Relaxed structures: MnSbSe2I

In MnSbSe2I, the spins of the Mn atoms were started parallel, alternating in sign from one plane of Mn to the next, or absent. The atoms, the lattice and the sizes of the moments relaxed in each state.

MnSbSe2I (C2/m), spins ferromagnetic, relaxed in PBE (VASP):
{"group": "C2/m", "cell": {"a": 13.497, "b": 4.061, "c": 10.218, "beta": 91.88}, "sites": [["I", "4i", 0.1335, 0.5, 0.9276], ["Mn", "2a", 0, 0, 0], ["Mn", "2c", 0, 0, 0.5], ["Sb", "4i", 0.2058, 0.5, 0.3184], ["Se", "4i", 0.0719, 0, 0.2606], ["Se", "4i", 0.1367, 0.5, 0.5571]]}

MnSbSe2I (C2/m), spins alternating (001) planes, relaxed in PBE (VASP):
{"group": "C2/m", "cell": {"a": 13.471, "b": 4.059, "c": 10.169, "beta": 92.03}, "sites": [["I", "4i", 0.1337, 0.5, 0.9277], ["Mn", "2a", 0, 0, 0], ["Mn", "2c", 0, 0, 0.5], ["Sb", "4i", 0.2053, 0.5, 0.3171], ["Se", "4i", 0.0708, 0, 0.2594], ["Se", "4i", 0.1361, 0.5, 0.5568]]}

MnSbSe2I (C2/m), no spin, relaxed in PBE (VASP):
{"group": "C2/m", "cell": {"a": 13.501, "b": 3.827, "c": 9.302, "beta": 93.27}, "sites": [["I", "4i", 0.1266, 0.5, 0.9513], ["Mn", "2a", 0, 0, 0], ["Mn", "2c", 0, 0, 0.5], ["Sb", "4i", 0.2041, 0.5, 0.2957], ["Se", "4i", 0.057, 0, 0.2539], ["Se", "4i", 0.1178, 0.5, 0.5507]]}
